Relaxed structures: PbMgSeTe

In PbMgSeTe, one Pb atom in 7 was replaced by Al, Ga or Bi. All runs used one cell of 28 atoms, in which the atoms and the lattice relaxed.

Al substituting for Pb in PbMgSeTe (R3m), 1 in 7, relaxed in r2SCAN:
{"group": "R3", "cell": {"a": 11.206, "c": 21.065}, "sites": [["Al", "3a", 0, 0, 0.7302], ["Mg", "3a", 0, 0, 0.2587], ["Mg", "9b", 0.0542, 0.8202, 0.9222], ["Mg", "9b", 0.1358, 0.4296, 0.2559], ["Pb", "9b", 0.048, 0.8082, 0.4129], ["Pb", "9b", 0.1405, 0.4241, 0.7489], ["Se", "3a", 0, 0, 0.9891], ["Se", "9b", 0.0443, 0.8278, 0.6612], ["Se", "9b", 0.1416, 0.4247, 0.9875], ["Te", "3a", 0, 0, 0.5069], ["Te", "9b", 0.0492, 0.8079, 0.1778], ["Te", "9b", 0.1536, 0.436, 0.5055]]}

Al substituting for Pb in PbMgSeTe (R3m), 1 in 7, relaxed in PBEsol:
{"group": "R3", "cell": {"a": 11.095, "c": 20.756}, "sites": [["Al", "3a", 0, 0, 0.2582], ["Mg", "3a", 0, 0, 0.7424], ["Mg", "9b", 0.0409, 0.237, 0.4106], ["Mg", "9b", 0.1398, 0.7098, 0.7412], ["Pb", "9b", 0.0489, 0.2405, 0.9195], ["Pb", "9b", 0.1434, 0.7172, 0.2547], ["Se", "3a", 0, 0, 0.0113], ["Se", "9b", 0.0508, 0.2422, 0.6797], ["Se", "9b", 0.1574, 0.7112, 0.0063], ["Te", "3a", 0, 0, 0.4925], ["Te", "9b", 0.0455, 0.2233, 0.1632], ["Te", "9b", 0.1417, 0.7168, 0.49]]}

Al substituting for Pb in PbMgSeTe (R3m), 1 in 7, relaxed in r2SCAN+rVV10:
{"group": "R3", "cell": {"a": 11.133, "c": 20.938}, "sites": [["Al", "3a", 0, 0, 0.7372], ["Mg", "3a", 0, 0, 0.2582], ["Mg", "9b", 0.0475, 0.812, 0.924], ["Mg", "9b", 0.1372, 0.4297, 0.2562], ["Pb", "9b", 0.0495, 0.8093, 0.4126], ["Pb", "9b", 0.1413, 0.4254, 0.748], ["Se", "3a", 0, 0, 0.9886], ["Se", "9b", 0.0448, 0.8251, 0.6603], ["Se", "9b", 0.1416, 0.4245, 0.987], ["Te", "3a", 0, 0, 0.5073], ["Te", "9b", 0.0498, 0.8083, 0.1773], ["Te", "9b", 0.1544, 0.44, 0.5043]]}

Ga substituting for Pb in PbMgSeTe (R3m), 1 in 7, relaxed in r2SCAN:
{"group": "R3", "cell": {"a": 11.162, "c": 21.333}, "sites": [["Ga", "3a", 0, 0, 0.7644], ["Mg", "3a", 0, 0, 0.2575], ["Mg", "9b", 0.0448, 0.8059, 0.9261], ["Mg", "9b", 0.1473, 0.4324, 0.2605], ["Pb", "9b", 0.0495, 0.8081, 0.4123], ["Pb", "9b", 0.1434, 0.4259, 0.7461], ["Se", "3a", 0, 0, 0.9864], ["Se", "9b", 0.0492, 0.8104, 0.6528], ["Se", "9b", 0.1423, 0.4277, 0.985], ["Te", "3a", 0, 0, 0.5064], ["Te", "9b", 0.0503, 0.8107, 0.1735], ["Te", "9b", 0.1479, 0.4347, 0.5053]]}

Ga substituting for Pb in PbMgSeTe (R3m), 1 in 7, relaxed in PBEsol:
{"group": "R3", "cell": {"a": 11.07, "c": 20.925}, "sites": [["Ga", "3a", 0, 0, 0.2478], ["Mg", "3a", 0, 0, 0.7424], ["Mg", "9b", 0.0446, 0.2364, 0.4091], ["Mg", "9b", 0.138, 0.7095, 0.7407], ["Pb", "9b", 0.0504, 0.2413, 0.9206], ["Pb", "9b", 0.1425, 0.7179, 0.2544], ["Se", "3a", 0, 0, 0.0115], ["Se", "9b", 0.0495, 0.2396, 0.6798], ["Se", "9b", 0.1477, 0.7133, 0.0114], ["Te", "3a", 0, 0, 0.4934], ["Te", "9b", 0.0454, 0.2294, 0.1605], ["Te", "9b", 0.1437, 0.7167, 0.4919]]}

Ga substituting for Pb in PbMgSeTe (R3m), 1 in 7, relaxed in r2SCAN+rVV10:
{"group": "R3", "cell": {"a": 11.103, "c": 21.17}, "sites": [["Ga", "3a", 0, 0, 0.2397], ["Mg", "3a", 0, 0, 0.7427], ["Mg", "9b", 0.0471, 0.2349, 0.4073], ["Mg", "9b", 0.1389, 0.7108, 0.7408], ["Pb", "9b", 0.0507, 0.241, 0.9206], ["Pb", "9b", 0.1418, 0.7168, 0.2546], ["Se", "3a", 0, 0, 0.0128], ["Se", "9b", 0.0485, 0.2392, 0.681], ["Se", "9b", 0.1452, 0.715, 0.0128], ["Te", "3a", 0, 0, 0.4934], ["Te", "9b", 0.0463, 0.2312, 0.1609], ["Te", "9b", 0.1438, 0.7169, 0.4925]]}

Bi substituting for Pb in PbMgSeTe (R3m), 1 in 7, relaxed in r2SCAN:
{"group": "R3", "cell": {"a": 11.21, "c": 21.436}, "sites": [["Bi", "3a", 0, 0, 0.7523], ["Mg", "3a", 0, 0, 0.2579], ["Mg", "9b", 0.0481, 0.8089, 0.9257], ["Mg", "9b", 0.1494, 0.4295, 0.2609], ["Pb", "9b", 0.0452, 0.8093, 0.4129], ["Pb", "9b", 0.1445, 0.4305, 0.7465], ["Se", "3a", 0, 0, 0.9859], ["Se", "9b", 0.052, 0.813, 0.6533], ["Se", "9b", 0.1422, 0.4279, 0.9858], ["Te", "3a", 0, 0, 0.5072], ["Te", "9b", 0.0492, 0.8097, 0.1745], ["Te", "9b", 0.1457, 0.4321, 0.5059]]}

Bi substituting for Pb in PbMgSeTe (R3m), 1 in 7, relaxed in PBEsol:
{"group": "R3", "cell": {"a": 11.137, "c": 21.048}, "sites": [["Bi", "3a", 0, 0, 0.7494], ["Mg", "3a", 0, 0, 0.2574], ["Mg", "9b", 0.0481, 0.8094, 0.9249], ["Mg", "9b", 0.1474, 0.4292, 0.2593], ["Pb", "9b", 0.0456, 0.8096, 0.412], ["Pb", "9b", 0.1438, 0.4307, 0.746], ["Se", "3a", 0, 0, 0.9872], ["Se", "9b", 0.0504, 0.8138, 0.6552], ["Se", "9b", 0.1421, 0.4276, 0.987], ["Te", "3a", 0, 0, 0.5077], ["Te", "9b", 0.0486, 0.8091, 0.1752], ["Te", "9b", 0.1458, 0.4315, 0.5065]]}

Bi substituting for Pb in PbMgSeTe (R3m), 1 in 7, relaxed in r2SCAN+rVV10:
{"group": "R3", "cell": {"a": 11.151, "c": 21.306}, "sites": [["Bi", "3a", 0, 0, 0.2488], ["Mg", "3a", 0, 0, 0.7424], ["Mg", "9b", 0.0523, 0.2373, 0.4066], ["Mg", "9b", 0.1422, 0.7147, 0.7413], ["Pb", "9b", 0.0471, 0.2363, 0.9204], ["Pb", "9b", 0.1428, 0.7125, 0.2541], ["Se", "3a", 0, 0, 0.0136], ["Se", "9b", 0.0477, 0.2389, 0.6804], ["Se", "9b", 0.1465, 0.7178, 0.0128], ["Te", "3a", 0, 0, 0.4926], ["Te", "9b", 0.0471, 0.2349, 0.1601], ["Te", "9b", 0.1428, 0.7157, 0.4918]]}
